Crystal record: IrCo2Ni (Pmmm)

This crystal was derived from IrCo2Cu (Pmmm; itself made from CoPt by substitution) by replacing Cu by Ni.

Method
PBE: plane-wave DFT (VASP), gave the structure
PET-OMat-S: machine-learned potential, relaxed for itself

Computing times, on virtual CPUs of a shared server
Method | k-points | One run
PBE (VASP) | 15×11×8 | 2.9 min on 2 CPUs
PET-OMat-S | n/a | under 1 s on 1 CPU
One run is the wall time to compute the 4-atom cell from scratch, at fixed geometry with those k-points, plus any analysis of its bands, orbitals and charges, which differs between methods.

The density of states is a broadened average over interpolated bands, and can be 20% or more from the value at the Fermi level itself. The Fermi velocity is from interpolated bands, which at times puts it 10 to 20% too low. Bulk IrCo2Ni was computed with parallel spins. At its relaxed geometry under PBE, the lower of two antiparallel starts ends about 20 meV per magnetic atom lower, so the moment, gap and stability given are not the ground state's.

Structure
The crystal is orthorhombic (Pmmm). Its primitive cell in extended XYZ format, in Å:
4
Lattice="2.5848 0 0 0 3.6064 0 0 0 5.1168" pbc="T T T"
Co 0 0 3.787
Co 0 0 1.33
Ni 1.292 1.803 2.558
Ir 1.292 1.803 0

Properties
Property | PBE | PET-OMat-S
Formation energy (eV/atom) | 0.048 | 0.039
Spin moment per atom (μB) | 1.02 | n/a
Volume per atom (Å³) | 11.92 | 11.78
Bulk modulus (GPa) | n/a | 134
Density of states at E_F (states/eV per atom) | 1.56 | n/a
Mean Fermi velocity (10⁵ m/s) | 2.4 | n/a

It has no band gap in PBE, and the states at the Fermi level are mainly Co d and Ir d.

Stability
At 0 K, PET-OMat-S finds no imaginary vibration in a supercell of 64 atoms. In PBE it is unstable against its elements.